Relaxed structures: Fe6Co3Pt2Ni

The amount of Ir in Fe6Co3Pt2Ni was varied, by putting it in place of one Co atom (14-fold site) in cells of 48 and 24 atoms. In each cell the atoms and the lattice relaxed.

Fe6Co3Pt2Ni (P4mm), spin-polarized, relaxed in r2SCAN (doubtful: it relaxed to a cell whose proportions differ from the given one's by over 8%):
{"group": "P4mm", "cell": {"a": 2.806, "c": 18.741}, "sites": [["Co", "1b", 0.5, 0.5, 0.0901], ["Co", "1b", 0.5, 0.5, 0.3969], ["Co", "1b", 0.5, 0.5, 0.936], ["Fe", "1a", 0, 0, 0.0124], ["Fe", "1a", 0, 0, 0.1651], ["Fe", "1a", 0, 0, 0.3216], ["Fe", "1a", 0, 0, 0.4753], ["Fe", "1a", 0, 0, 0.6669], ["Fe", "1a", 0, 0, 0.8587], ["Ni", "1b", 0.5, 0.5, 0.243], ["Pt", "1b", 0.5, 0.5, 0.5684], ["Pt", "1b", 0.5, 0.5, 0.7656]]}

Ir substituting for Co (14-fold site) in Fe6Co3Pt2Ni (P4mm), 8.33% Ir, spin-polarized, relaxed in PBEsol:
{"group": "I4mm", "cell": {"a": 5.408, "c": 39.041}, "sites": [["Co", "2a", 0, 0, 0.2176], ["Co", "2a", 0, 0, 0.4527], ["Co", "2a", 0, 0, 0.7168], ["Co", "2a", 0, 0, 0.7909], ["Co", "2a", 0, 0, 0.9478], ["Co", "4b", 0, 0.5, 0.2172], ["Co", "4b", 0, 0.5, 0.2924], ["Co", "4b", 0, 0.5, 0.4501], ["Fe", "8c", 0.2346, 0.2346, 0.8332], ["Fe", "8c", 0.2408, 0.2408, 0.4129], ["Fe", "8c", 0.2443, 0.2443, 0.989], ["Fe", "8c", 0.2476, 0.2476, 0.7539], ["Fe", "8c", 0.2484, 0.2484, 0.5833], ["Fe", "8c", 0.2487, 0.2487, 0.1777], ["Ir", "2a", 0, 0, 0.2951], ["Ni", "2a", 0, 0, 0.3689], ["Ni", "2a", 0, 0, 0.8773], ["Ni", "4b", 0, 0.5, 0.3737], ["Pt", "2a", 0, 0, 0.0369], ["Pt", "2a", 0, 0, 0.1303], ["Pt", "2a", 0, 0, 0.5351], ["Pt", "2a", 0, 0, 0.6308], ["Pt", "4b", 0, 0.5, 0.0361], ["Pt", "4b", 0, 0.5, 0.1306]]}

Ir substituting for Co (14-fold site) in Fe6Co3Pt2Ni (P4mm), 8.33% Ir, spin-polarized, relaxed in r2SCAN:
{"group": "I4mm", "cell": {"a": 5.595, "c": 37.993}, "sites": [["Co", "2a", 0, 0, 0.2176], ["Co", "2a", 0, 0, 0.4512], ["Co", "2a", 0, 0, 0.716], ["Co", "2a", 0, 0, 0.793], ["Co", "2a", 0, 0, 0.9486], ["Co", "4b", 0, 0.5, 0.2168], ["Co", "4b", 0, 0.5, 0.2944], ["Co", "4b", 0, 0.5, 0.4495], ["Fe", "8c", 0.2392, 0.2392, 0.8334], ["Fe", "8c", 0.2438, 0.2438, 0.4121], ["Fe", "8c", 0.2457, 0.2457, 0.7545], ["Fe", "8c", 0.2459, 0.2459, 0.9883], ["Fe", "8c", 0.2461, 0.2461, 0.5833], ["Fe", "8c", 0.247, 0.247, 0.1784], ["Ir", "2a", 0, 0, 0.2949], ["Ni", "2a", 0, 0, 0.369], ["Ni", "2a", 0, 0, 0.8762], ["Ni", "4b", 0, 0.5, 0.3728], ["Pt", "2a", 0, 0, 0.0357], ["Pt", "2a", 0, 0, 0.1312], ["Pt", "2a", 0, 0, 0.5335], ["Pt", "2a", 0, 0, 0.633], ["Pt", "4b", 0, 0.5, 0.0345], ["Pt", "4b", 0, 0.5, 0.1321]]}

Ir substituting for Co (14-fold site) in Fe6Co3Pt2Ni (P4mm), 16.7% Ir, spin-polarized, relaxed in PBEsol:
24
Lattice="-2.6721 2.6721 0 -2.6721 -2.6721 0 2.6721 0 20.0993" pbc="T T T"
Fe -2.672 0 0.055
Fe 0 0 0.055
Ir -1.336 -1.336 1.726
Co -1.336 1.336 1.691
Fe -2.672 0 3.414
Fe 0 0 3.414
Ni -1.336 -1.336 5.046
Ni -1.336 1.336 5.039
Fe -2.672 0 6.618
Fe 0 0 6.618
Co -1.336 -1.336 8.09
Co -1.336 1.336 8.09
Fe -2.672 0 9.649
Fe 0 0 9.649
Pt -1.336 -1.336 11.517
Pt -1.336 1.336 11.521
Fe -2.672 0 13.387
Fe 0 0 13.387
Pt -1.336 -1.336 15.256
Pt -1.336 1.336 15.255
Fe -2.672 0 17.126
Fe 0 0 17.126
Co -1.336 -1.336 18.682
Co -1.336 1.336 18.683

Ir substituting for Co (14-fold site) in Fe6Co3Pt2Ni (P4mm), 16.7% Ir, spin-polarized, relaxed in r2SCAN (doubtful: it relaxed to a cell whose proportions differ from the given one's by over 8%):
24
Lattice="-2.7984 2.7984 0 -2.7984 -2.7984 0 2.7984 0 19.1629" pbc="T T T"
Fe -2.798 0 0.103
Fe 0 0 0.103
Ir -1.399 -1.399 1.668
Co -1.399 1.399 1.67
Fe -2.798 0 3.249
Fe 0 0 3.249
Ni -1.399 -1.399 4.798
Ni -1.399 1.399 4.775
Fe -2.798 0 6.261
Fe 0 0 6.261
Co -1.399 -1.399 7.685
Co -1.399 1.399 7.681
Fe -2.798 0 9.153
Fe 0 0 9.153
Pt -1.399 -1.399 10.909
Pt -1.399 1.399 10.906
Fe -2.798 0 12.761
Fe 0 0 12.761
Pt -1.399 -1.399 14.617
Pt -1.399 1.399 14.613
Fe -2.798 0 16.371
Fe 0 0 16.371
Co -1.399 -1.399 17.835
Co -1.399 1.399 17.837
